KBaHgAs (F-43m)

KBaHgAs was built from NaBaHgAs (F-43m) by replacing Na by K.

VASP relaxed the cell in HSE06, with PBE PAW potentials (K_sv, As, Ba_sv_GW, Hg), a 520 eV cutoff, Gaussian smearing of 0.02 eV, 25% exact exchange screened at 0.2 1/Å, and energies, forces and stresses corrected to twice the k-points along each axis by r2SCAN's change. A copy was also relaxed with r2SCAN (VASP).

Computing times, on virtual CPUs of a shared Intel Xeon server
Method | k-points | One run
HSE06 (VASP) | 4×4×4 | not given
r2SCAN (VASP) | 6×6×6 | not given
r2SCAN+D3(BJ) (GPAW) | 6×6×6 | 61 s on 2 CPUs
TASK (GPAW) | 6×6×6 | 49 s on 2 CPUs
One run is the wall time to compute the 4-atom cell from scratch, at fixed geometry with those k-points, plus any analysis of its bands, orbitals and charges, which differs between methods. Semilocal runs correct the energies, forces and stresses of HSE06 (VASP) for a coarse k-mesh, and a single run's time leaves them out.

Spin-orbit coupling is left out of the properties listed below, though the crystal holds Hg. For the thermal conductivity, force constants were fitted to randomly displaced supercells, with k-meshes of their own, for the phonons' Boltzmann equation with three-phonon, four-phonon and isotope scattering. The crystal is perfect, ordered and at its 0 K volume, and conduction and scattering by electrons are left out. With r2SCAN or PBEsol, half of about 90 measured crystals came within a fifth and nine in ten within a factor of 2, not counting the softest and most anharmonic, for which no value is given. Heat that tunnels between modes is added, by Wigner's formula. Where no program gave Born charges under r2SCAN, PBEsol's were used, which in eleven tests changed a value by up to 4%. Where vibrations are sensitive to thermal motion, as here, PBEsol has typically come out a sixth too low. A random alloy can conduct several times less than an ordered one, and tens of times less if its masses differ widely.

The crystal is cubic (F-43m). Its primitive cell in POSCAR format:
KBaHgAs
1.0
0 4.0227 4.0227
4.0227 0 4.0227
4.0227 4.0227 0
K As Ba Hg
1 1 1 1
Direct
0 0 0
0.25 0.25 0.25
0.5 0.5 0.5
0.75 0.75 0.75

Method | Band gap (eV) | Formation energy (eV/atom) | Volume per atom (Å³) | Mean lattice thermal conductivity at 300 K (W/(m K))
HSE06 | 1.15 | −0.687 | 32.55 | n/a
r2SCAN | 0.96 | −0.778 | 32.15 | 0.519

In HSE06 the gap is indirect. Local-orbital PBEsol+D3(BJ) in the program SIESTA disagrees on the volume per atom, giving 28.98 Å³. TASK in the program GPAW disagrees on the band gap, giving 1.50 eV.

At 0 K, PBEsol in the program GPAW finds a vibration that is very soft or unstable, though r2SCAN finds no imaginary vibration at the zone centre.